Ag12Ga3Sn (P4/mmm)

Ag12Ga3Sn was modelled from Ag12In3Sn (P4/mmm) by replacing In by Ga.

r2SCAN: meta-GGA DFT, gave the structure
PBEsol: plane-wave DFT, relaxed for itself
PET-OMat-S: machine-learned potential, relaxed for itself
r2SCAN+D3(BJ): meta-GGA DFT, relaxed for itself

Computing times, on virtual CPUs of a shared AMD EPYC server
Method | k-points | One run
r2SCAN | 7×7×2 | 84 s on 1 CPU
PBEsol | 7×7×2 | 55 s on 1 CPU
r2SCAN+D3(BJ) | 7×7×2 | 44 s on 1 CPU
HSE06 | 7×7×2 | 48 s on 8 CPUs
PET-OMat-S | n/a | under 1 s on 1 CPU
One run is the wall time to compute the 16-atom cell from scratch, at fixed geometry with those k-points, plus any analysis of its bands, orbitals and charges, which differs between methods.

r2SCAN: This metal's shear constants change too much with the k-mesh or smearing to give. The density of states is a broadened average over interpolated bands, and can be 20% or more from the value at the Fermi level itself.

Tetragonal, P4/mmm (No. 123), with a = 4.111 Å, c = 16.499 Å
Ag 1a (0, 0, 0), 1b (0, 0, 1/2), 2g (0, 0, 0.2444), 4i (0, 1/2, 0.1221), 4i (0, 1/2, 0.3666)
Ga 1c (1/2, 1/2, 0), 2h (1/2, 1/2, 0.2453)
Sn 1d (1/2, 1/2, 1/2)

Property | r2SCAN | PBEsol | PET-OMat-S | r2SCAN+D3(BJ)
Formation energy (eV/atom) | 0.028 | −0.029 | −0.011 | 0.020
Volume per atom (Å³) | 17.42 | 16.86 | 18.03 | 17.01
Bulk modulus (GPa) | 93 | 105 | 78 | n/a
Density of states within 0.4 eV of E_F (states/eV per atom) | 0.30 | 0.31 | n/a | 0.30
Highest phonon at Γ (cm⁻¹) | n/a | 167 | 150 | n/a

It has no band gap in r2SCAN. It has none in HSE06 either.

At 0 K, PBEsol finds no imaginary vibration at the zone centre, though PET-OMat-S finds a vibration that is very soft or unstable. In r2SCAN it is unstable against its elements.